Relaxed structures: Zr5In3

The amount of Mg in Zr5In3 was varied, by putting it in place of one In atom (next to 4 In and 8 Zr) in cells of 32 and 16 atoms. In each cell the atoms and the lattice relaxed.

Zr5In3 (Cmmm), relaxed in r2SCAN+SOC:
{"group": "Cmmm", "cell": {"a": 8.915, "b": 8.919, "c": 4.477}, "sites": [["In", "2b", 0, 0.5, 0], ["In", "4h", 0.2498, 0, 0.5], ["Zr", "2a", 0, 0, 0], ["Zr", "4e", 0.25, 0.25, 0], ["Zr", "4j", 0, 0.2407, 0.5]]}

Zr5In3 (Cmmm), relaxed in HSE12:
{"group": "Cmmm", "cell": {"a": 8.774, "b": 9.042, "c": 4.48}, "sites": [["In", "2b", 0, 0.5, 0], ["In", "4h", 0.2478, 0.5, 0.5], ["Zr", "2a", 0, 0, 0], ["Zr", "4e", 0.25, 0.25, 0], ["Zr", "4j", 0, 0.2362, 0.5]]}

Mg substituting for In (next to 4 In and 8 Zr) in Zr5In3 (Cmmm), 8.33% Mg, relaxed in r2SCAN:
{"group": "Fmmm", "cell": {"a": 8.947, "b": 17.768, "c": 17.908}, "sites": [["In", "4b", 0, 0, 0.5], ["In", "8c", 0, 0.25, 0.25], ["In", "16k", 0.25, 0.1255, 0.25], ["In", "16o", 0.2471, 0.1233, 0], ["Mg", "4a", 0, 0, 0], ["Zr", "8h", 0, 0.2496, 0], ["Zr", "8i", 0, 0, 0.2486], ["Zr", "16j", 0.25, 0.25, 0.1199], ["Zr", "16m", 0, 0.1255, 0.1256], ["Zr", "16m", 0, 0.1264, 0.3755], ["Zr", "16n", 0.2457, 0, 0.3695]]}

Mg substituting for In (next to 4 In and 8 Zr) in Zr5In3 (Cmmm), 8.33% Mg, relaxed in PBEsol:
{"group": "Fmmm", "cell": {"a": 8.832, "b": 17.55, "c": 17.723}, "sites": [["In", "4b", 0, 0, 0.5], ["In", "8c", 0, 0.25, 0.25], ["In", "16k", 0.25, 0.1258, 0.25], ["In", "16o", 0.2471, 0.1231, 0], ["Mg", "4a", 0, 0, 0], ["Zr", "8h", 0, 0.2498, 0], ["Zr", "8i", 0, 0, 0.2488], ["Zr", "16j", 0.25, 0.25, 0.1201], ["Zr", "16m", 0, 0.1254, 0.1256], ["Zr", "16m", 0, 0.1263, 0.3756], ["Zr", "16n", 0.2461, 0, 0.3695]]}

Mg substituting for In (next to 4 In and 8 Zr) in Zr5In3 (Cmmm), 8.33% Mg, relaxed in r2SCAN+SOC:
{"group": "Fmmm", "cell": {"a": 8.943, "b": 17.761, "c": 17.908}, "sites": [["In", "4a", 0, 0, 0], ["In", "8c", 0, 0.25, 0.25], ["In", "16k", 0.25, 0.1255, 0.25], ["In", "16o", 0.2471, 0.1232, 0.5], ["Mg", "4b", 0, 0, 0.5], ["Zr", "8h", 0, 0.2496, 0.5], ["Zr", "8i", 0, 0, 0.2514], ["Zr", "16j", 0.25, 0.25, 0.1198], ["Zr", "16m", 0, 0.1255, 0.3744], ["Zr", "16m", 0, 0.1264, 0.1245], ["Zr", "16n", 0.2456, 0, 0.1306]]}

Mg substituting for In (next to 4 In and 8 Zr) in Zr5In3 (Cmmm), 8.33% Mg, relaxed in HSE06:
{"group": "Fmmm", "cell": {"a": 8.94, "b": 17.61, "c": 18.042}, "sites": [["In", "4b", 0, 0, 0.5], ["In", "8c", 0, 0.25, 0.25], ["In", "16k", 0.25, 0.1262, 0.25], ["In", "16o", 0.2473, 0.1228, 0], ["Mg", "4a", 0, 0, 0], ["Zr", "8h", 0, 0.2496, 0], ["Zr", "8i", 0, 0, 0.2488], ["Zr", "16j", 0.25, 0.25, 0.1185], ["Zr", "16m", 0, 0.1255, 0.1253], ["Zr", "16m", 0, 0.1264, 0.3755], ["Zr", "16n", 0.2461, 0, 0.3679]]}

Mg substituting for In (next to 4 In and 8 Zr) in Zr5In3 (Cmmm), 8.33% Mg, relaxed in HSE12:
{"group": "Fmmm", "cell": {"a": 8.942, "b": 17.553, "c": 18.095}, "sites": [["In", "4b", 0, 0, 0.5], ["In", "8c", 0, 0.25, 0.25], ["In", "16k", 0.25, 0.1265, 0.25], ["In", "16o", 0.2474, 0.1226, 0], ["Mg", "4a", 0, 0, 0], ["Zr", "8h", 0, 0.2496, 0], ["Zr", "8i", 0, 0, 0.2488], ["Zr", "16j", 0.25, 0.25, 0.1182], ["Zr", "16m", 0, 0.1256, 0.1251], ["Zr", "16m", 0, 0.1265, 0.3755], ["Zr", "16n", 0.246, 0, 0.3674]]}

Mg substituting for In (next to 4 In and 8 Zr) in Zr5In3 (Cmmm), 16.7% Mg, relaxed in r2SCAN:
{"group": "Immm", "cell": {"a": 8.869, "b": 8.951, "c": 8.953}, "sites": [["In", "2c", 0, 0, 0.5], ["In", "8n", 0.2457, 0.2545, 0.5], ["Mg", "2b", 0, 0.5, 0.5], ["Zr", "2a", 0, 0, 0], ["Zr", "2d", 0, 0.5, 0], ["Zr", "8l", 0, 0.2467, 0.2383], ["Zr", "8m", 0.2482, 0.5, 0.2462]]}

Mg substituting for In (next to 4 In and 8 Zr) in Zr5In3 (Cmmm), 16.7% Mg, relaxed in PBEsol:
{"group": "Immm", "cell": {"a": 8.756, "b": 8.83, "c": 8.872}, "sites": [["In", "2c", 0, 0, 0.5], ["In", "8n", 0.2451, 0.2545, 0.5], ["Mg", "2b", 0, 0.5, 0.5], ["Zr", "2a", 0, 0, 0], ["Zr", "2d", 0, 0.5, 0], ["Zr", "8l", 0, 0.2466, 0.2381], ["Zr", "8m", 0.2478, 0.5, 0.2458]]}

Mg substituting for In (next to 4 In and 8 Zr) in Zr5In3 (Cmmm), 16.7% Mg, relaxed in r2SCAN+SOC:
{"group": "Immm", "cell": {"a": 8.868, "b": 8.948, "c": 8.952}, "sites": [["In", "2c", 0, 0, 0.5], ["In", "8n", 0.2456, 0.2545, 0.5], ["Mg", "2b", 0, 0.5, 0.5], ["Zr", "2a", 0, 0, 0], ["Zr", "2d", 0, 0.5, 0], ["Zr", "8l", 0, 0.2466, 0.2381], ["Zr", "8m", 0.2481, 0.5, 0.2462]]}

Mg substituting for In (next to 4 In and 8 Zr) in Zr5In3 (Cmmm), 16.7% Mg, relaxed in HSE06:
{"group": "Immm", "cell": {"a": 8.804, "b": 8.947, "c": 9.003}, "sites": [["In", "2c", 0, 0, 0.5], ["In", "8n", 0.2447, 0.2542, 0.5], ["Mg", "2b", 0, 0.5, 0.5], ["Zr", "2a", 0, 0, 0], ["Zr", "2d", 0, 0.5, 0], ["Zr", "8l", 0, 0.2472, 0.2357], ["Zr", "8m", 0.2486, 0.5, 0.2468]]}

Mg substituting for In (next to 4 In and 8 Zr) in Zr5In3 (Cmmm), 16.7% Mg, relaxed in HSE12:
{"group": "Immm", "cell": {"a": 8.793, "b": 8.953, "c": 9.007}, "sites": [["In", "2c", 0, 0, 0.5], ["In", "8n", 0.2446, 0.2539, 0.5], ["Mg", "2b", 0, 0.5, 0.5], ["Zr", "2a", 0, 0, 0], ["Zr", "2d", 0, 0.5, 0], ["Zr", "8l", 0, 0.2471, 0.2352], ["Zr", "8m", 0.2488, 0.5, 0.2473]]}
